Relaxed structures: AgCuCl2

Hydrostatic pressure was applied to AgCuCl2. The atoms and the lattice relaxed at each pressure.

AgCuCl2 (R3m), at 1.5 GPa, relaxed in PBE (Quantum ESPRESSO):
{"group": "R3m", "cell": {"a": 3.85, "c": 20.799}, "sites": [["Ag", "3a", 0, 0, 0.9909], ["Cl", "3a", 0, 0, 0.3898], ["Cl", "3a", 0, 0, 0.87], ["Cu", "3a", 0, 0, 0.4994]]}

AgCuCl2 (R3m), at 3 GPa, relaxed in PBE (Quantum ESPRESSO):
{"group": "R3m", "cell": {"a": 3.758, "c": 21.014}, "sites": [["Ag", "3a", 0, 0, 0.0104], ["Cl", "3a", 0, 0, 0.1283], ["Cl", "3a", 0, 0, 0.609], ["Cu", "3a", 0, 0, 0.5023]]}

AgCuCl2 (R3m), at 6 GPa, relaxed in PBE (Quantum ESPRESSO):
{"group": "R3m", "cell": {"a": 3.571, "c": 21.641}, "sites": [["Ag", "3a", 0, 0, 0.9874], ["Cl", "3a", 0, 0, 0.3933], ["Cl", "3a", 0, 0, 0.8753], ["Cu", "3a", 0, 0, 0.494]]}
